Crystal record: Na3AsS4 (I-42m)

Na3AsS4 was modelled from Ag3AsS4 (I-42m) by replacing Ag by Na.

Method
r2SCAN: meta-GGA DFT (VASP), gave the structure
G0W0@PBEsol: many-body GW (VASP), at the r2SCAN geometry
PBEsol: plane-wave DFT (Quantum ESPRESSO), relaxed for itself

Computing times, on virtual CPUs of a shared Intel Xeon server
Method | k-points | One run
r2SCAN (VASP) | 10×10×10 | not given
r2SCAN (GPAW) | 10×10×10 | 7.8 min on 8 CPUs
PBEsol (Quantum ESPRESSO) | 10×10×10 | not given
LAK (VASP) | 10×10×10 | not given
TASK (VASP) | 10×10×10 | not given
HSE06 (VASP) | 5×5×5 | not given
G0W0@PBEsol (VASP) | 3×3×3 | not given
evGW@r2SCAN (VASP) | 3×3×3 | not given
One run is the wall time to compute the 8-atom cell from scratch, at fixed geometry with those k-points, plus any analysis of its bands, orbitals and charges, which differs between methods.

The G0W0@PBEsol k-mesh misses a band edge, which was reached by a step of 0.08 eV along the r2SCAN bands. The formation energy's elemental references include the S8 molecule.

Structure
Tetragonal, I-42m (No. 121), with a = 6.256 Å, c = 10.913 Å
S 8i (0.298, 0.298, 0.1125)
As 2b (0, 0, 1/2)
Na 2a (0, 0, 0), 4d (0, 1/2, 1/4)

Na has 4 S at 2.71 to 2.91 Å; As has 4 S at 2.17 Å.

Stability
At 0 K, the machine-learned potential PET-OMAD-S finds no imaginary vibration in a supercell of 64 atoms.

Properties
Method | Band gap (eV) | Formation energy (eV/atom) | Volume per atom (Å³) | Harmonic-mean hole mass (m_e)
r2SCAN | 2.72 | −0.874 | 26.70 | 1.89
G0W0@PBEsol | 4.22 | n/a | n/a | n/a
PBEsol | 2.12 | −0.695 | 26.86 | n/a

In r2SCAN the gap is nearly direct; the valence edge is mainly S p; the conduction edge is mainly S p, As s and S s. evGW@r2SCAN tends to overestimate gaps. The self-consistent evGW@r2SCAN in the program VASP gives a band gap of 5.29 eV. TASK in the program VASP disagrees on the harmonic-mean hole mass, giving 2.43 m_e.

Experiment
A sample of this composition has been made, with a cell that fits P-421c (Alders, 2022).